Relaxed structures: Ca3NBi

In Ca3NBi, every Bi atom was replaced by P, As or Sb. Each began in the structure of Ca3NBi, and the atoms and the lattice relaxed within its symmetry.

Ca3NP (Pm-3m), unstable to distortion according to a learned potential, relaxed in PBEsol (VASP):
{"group": "Pm-3m", "cell": {"a": 4.67}, "sites": [["Ca", "3c", 0, 0.5, 0.5], ["N", "1b", 0.5, 0.5, 0.5], ["P", "1a", 0, 0, 0]]}

Ca3NP (Pm-3m), unstable to distortion according to a learned potential, relaxed in LDA (GPAW):
{"group": "Pm-3m", "cell": {"a": 4.619}, "sites": [["Ca", "3c", 0, 0.5, 0.5], ["N", "1b", 0.5, 0.5, 0.5], ["P", "1a", 0, 0, 0]]}

Ca3NAs (Pm-3m), unstable to distortion according to a learned potential, relaxed in PBEsol (VASP):
{"group": "Pm-3m", "cell": {"a": 4.711}, "sites": [["As", "1a", 0, 0, 0], ["Ca", "3c", 0, 0.5, 0.5], ["N", "1b", 0.5, 0.5, 0.5]]}

Ca3NAs (Pm-3m), unstable to distortion according to a learned potential, relaxed in LDA (GPAW):
{"group": "Pm-3m", "cell": {"a": 4.656}, "sites": [["As", "1a", 0, 0, 0], ["Ca", "3c", 0, 0.5, 0.5], ["N", "1b", 0.5, 0.5, 0.5]]}

Ca3NSb (Pm-3m), held on the lattice of Ca3NBi, relaxed in LDA (GPAW):
{"group": "Pm-3m", "cell": {"a": 4.79}, "sites": [["Ca", "3c", 0, 0.5, 0.5], ["N", "1b", 0.5, 0.5, 0.5], ["Sb", "1a", 0, 0, 0]]}
